Relaxed structures: Co2BiO6

In Co2BiO6, every Bi atom was replaced by Sc, As or Sb. Each began in the structure of Co2BiO6, and the atoms and the lattice relaxed within its symmetry.

Co2BiO6 (P-31m), spin-polarized, relaxed in PBEsol (VASP):
{"group": "P-31m", "cell": {"a": 4.87, "c": 4.671}, "sites": [["Bi", "1a", 0, 0, 0], ["Co", "2d", "1/3", "2/3", 0.5], ["O", "6k", 0, 0.3789, 0.2818]]}

Co2ScO6 (P-31m), spin-polarized, relaxed in PBEsol (VASP):
{"group": "P-31m", "cell": {"a": 4.766, "c": 4.46}, "sites": [["Co", "2d", "1/3", "2/3", 0.5], ["O", "6k", 0, 0.3613, 0.2741], ["Sc", "1a", 0, 0, 0]]}

Co2AsO6 (P-31m), spin-polarized, relaxed in PBEsol (VASP):
{"group": "P-31m", "cell": {"a": 4.688, "c": 4.082}, "sites": [["As", "1a", 0, 0, 0], ["Co", "2d", "1/3", "2/3", 0.5], ["O", "6k", 0, 0.3431, 0.2476]]}

Co2SbO6 (P-31m), spin-polarized, relaxed in PBEsol (VASP):
{"group": "P-31m", "cell": {"a": 4.779, "c": 4.306}, "sites": [["Co", "2d", "1/3", "2/3", 0.5], ["O", "6k", 0, 0.3572, 0.2611], ["Sb", "1a", 0, 0, 0]]}

Co2ScO6 (P-31m), held on the lattice of Co2BiO6, spin-polarized, relaxed in r2SCAN (VASP):
{"group": "P-31m", "cell": {"a": 4.874, "c": 4.604}, "sites": [["Co", "2d", "1/3", "2/3", 0.5], ["O", "6k", 0, 0.36, 0.2806], ["Sc", "1a", 0, 0, 0]]}

Co2ScO6 (P-31m), held on the lattice of Co2BiO6, spin-polarized, relaxed in PBEsol (VASP):
{"group": "P-31m", "cell": {"a": 4.87, "c": 4.671}, "sites": [["Co", "2d", "1/3", "2/3", 0.5], ["O", "6k", 0, 0.36, 0.2832], ["Sc", "1a", 0, 0, 0]]}
